Relaxed structures: Fe6SiGe

In Fe6SiGe, the spins of the Fe atoms were started parallel, alternating in sign from one plane of Fe to the next, or absent. Indices refer to the conventional cell of the ordered crystal (P4/mmm). On the cubic axes of the simpler crystal in which Si and Ge aren't told apart, (100) is of the type {110}. The atoms, the lattice and the sizes of the moments relaxed in each state.

Fe6SiGe (P4/mmm), spins ferromagnetic, relaxed in PBEsol (VASP):
{"group": "P4/mmm", "cell": {"a": 3.945, "c": 5.595}, "sites": [["Fe", "1a", 0, 0, 0], ["Fe", "1d", 0.5, 0.5, 0.5], ["Fe", "4i", 0, 0.5, 0.2554], ["Ge", "1c", 0.5, 0.5, 0], ["Si", "1b", 0, 0, 0.5]]}

Fe6SiGe (P4/mmm), spins alternating (100) planes, relaxed in PBEsol (VASP):
{"group": "P4/mmm", "cell": {"a": 3.93, "c": 5.575}, "sites": [["Fe", "1a", 0, 0, 0], ["Fe", "1d", 0.5, 0.5, 0.5], ["Fe", "4i", 0, 0.5, 0.2569], ["Ge", "1c", 0.5, 0.5, 0], ["Si", "1b", 0, 0, 0.5]]}

Fe6SiGe (P4/mmm), no spin, relaxed in PBEsol (VASP):
{"group": "P4/mmm", "cell": {"a": 3.484, "c": 6.89}, "sites": [["Fe", "1a", 0, 0, 0], ["Fe", "1d", 0.5, 0.5, 0.5], ["Fe", "4i", 0, 0.5, 0.2556], ["Ge", "1c", 0.5, 0.5, 0], ["Si", "1b", 0, 0, 0.5]]}
